Tetragonal BaCu3Ga4 from first principles

The starting structure is that of SrAu3Ga4 (P4/mmm), with Au replaced by Cu and Sr replaced by Ba.

How was it computed?
PBE: plane-wave DFT (VASP), gave the structure
PET-OMat-S: machine-learned potential, relaxed for itself

Computing times, on virtual CPUs of a shared server
Method | k-points | One run
PBE (VASP) | 8×8×4 | not given
r2SCAN (GPAW) | 8×8×4 | 12 min on 2 CPUs
PET-OMat-S | n/a | under 1 s on 1 CPU
One run is the wall time to compute the 8-atom cell from scratch, at fixed geometry with those k-points, plus any analysis of its bands, orbitals and charges, which differs between methods.

The density of states is a broadened average over interpolated bands, and can be 20% or more from the value at the Fermi level itself. The k-mesh alone can make changes of about 3% in the density of states, so its trend here is hardly resolved.

Where are the atoms?
data_BaCu3Ga4
_symmetry_space_group_name_H-M 'P4/mmm'
_symmetry_Int_Tables_number 123
_cell_length_a 4.333
_cell_length_b 4.333
_cell_length_c 8.256
_cell_angle_alpha 90
_cell_angle_beta 90
_cell_angle_gamma 90
loop_
_atom_site_label
_atom_site_fract_x
_atom_site_fract_y
_atom_site_fract_z
Cu1 0.5 0.5 0.3374
Cu2 0 0 0
Ga1 0 0.5 0.1671
Ba1 0 0 0.5

What does the calculation predict?
Method | Formation energy (eV/atom) | Volume per atom (Å³) | Bulk modulus (GPa) | Density of states at E_F (states/eV per atom)
PBE | −0.194 | 19.38 | n/a | 0.45
PET-OMat-S | −0.188 | 19.33 | 56 | n/a

It has no band gap in PBE.

What is known of its stability?
At 0 K, PET-OMat-S finds no imaginary vibration in a supercell of 32 atoms.